Relaxed structures: Hf2TiWO8

A uniaxial stress strained Hf2TiWO8 along [100]. Positive strain is tensile. Indices refer to the conventional cell of the ordered crystal (Pmmm). The atoms and the rest of the lattice relaxed, so that the only stress is the imposed one.

Hf2TiWO8 (Pmmm), spin-polarized, unstable to distortion according to a learned potential, relaxed in PBEsol (VASP):
{"group": "Pmmm", "cell": {"a": 3.068, "b": 6.704, "c": 6.789}, "sites": [["Hf", "1e", 0, 0.5, 0], ["Hf", "1h", 0.5, 0.5, 0.5], ["O", "2m", 0, 0.1885, 0], ["O", "2n", 0, 0.2971, 0.5], ["O", "2s", 0.5, 0, 0.3007], ["O", "2t", 0.5, 0.5, 0.1986], ["Ti", "1b", 0.5, 0, 0], ["W", "1c", 0, 0, 0.5]]}

Hf2TiWO8 (Pmmm), +0.8% uniaxial strain along [100], spin-polarized, relaxed in PBEsol (VASP):
{"group": "Pmmm", "cell": {"a": 3.093, "b": 6.689, "c": 6.769}, "sites": [["Hf", "1e", 0, 0.5, 0], ["Hf", "1h", 0.5, 0.5, 0.5], ["O", "2m", 0, 0.1881, 0], ["O", "2n", 0, 0.2977, 0.5], ["O", "2s", 0.5, 0, 0.3015], ["O", "2t", 0.5, 0.5, 0.198], ["Ti", "1b", 0.5, 0, 0], ["W", "1c", 0, 0, 0.5]]}

Hf2TiWO8 (Pmmm), +1.6% uniaxial strain along [100], spin-polarized, relaxed in PBEsol (VASP):
{"group": "Pmmm", "cell": {"a": 3.117, "b": 6.674, "c": 6.749}, "sites": [["Hf", "1e", 0, 0.5, 0], ["Hf", "1h", 0.5, 0.5, 0.5], ["O", "2m", 0, 0.1878, 0], ["O", "2n", 0, 0.2983, 0.5], ["O", "2s", 0.5, 0, 0.3023], ["O", "2t", 0.5, 0.5, 0.1974], ["Ti", "1b", 0.5, 0, 0], ["W", "1c", 0, 0, 0.5]]}

Hf2TiWO8 (Pmmm), +2.4% uniaxial strain along [100], spin-polarized, relaxed in PBEsol (VASP):
{"group": "Pmmm", "cell": {"a": 3.142, "b": 6.66, "c": 6.728}, "sites": [["Hf", "1e", 0, 0.5, 0], ["Hf", "1h", 0.5, 0.5, 0.5], ["O", "2m", 0, 0.1875, 0], ["O", "2n", 0, 0.2989, 0.5], ["O", "2s", 0.5, 0, 0.3032], ["O", "2t", 0.5, 0.5, 0.1969], ["Ti", "1b", 0.5, 0, 0], ["W", "1c", 0, 0, 0.5]]}

Hf2TiWO8 (Pmmm), +2.4% uniaxial strain along [100], other dimensions held, spin-polarized, relaxed in PBEsol (VASP):
{"group": "Pmmm", "cell": {"a": 3.142, "b": 6.704, "c": 6.789}, "sites": [["Hf", "1e", 0, 0.5, 0], ["Hf", "1h", 0.5, 0.5, 0.5], ["O", "2m", 0, 0.1874, 0], ["O", "2n", 0, 0.2989, 0.5], ["O", "2s", 0.5, 0, 0.3039], ["O", "2t", 0.5, 0.5, 0.197], ["Ti", "1b", 0.5, 0, 0], ["W", "1c", 0, 0, 0.5]]}
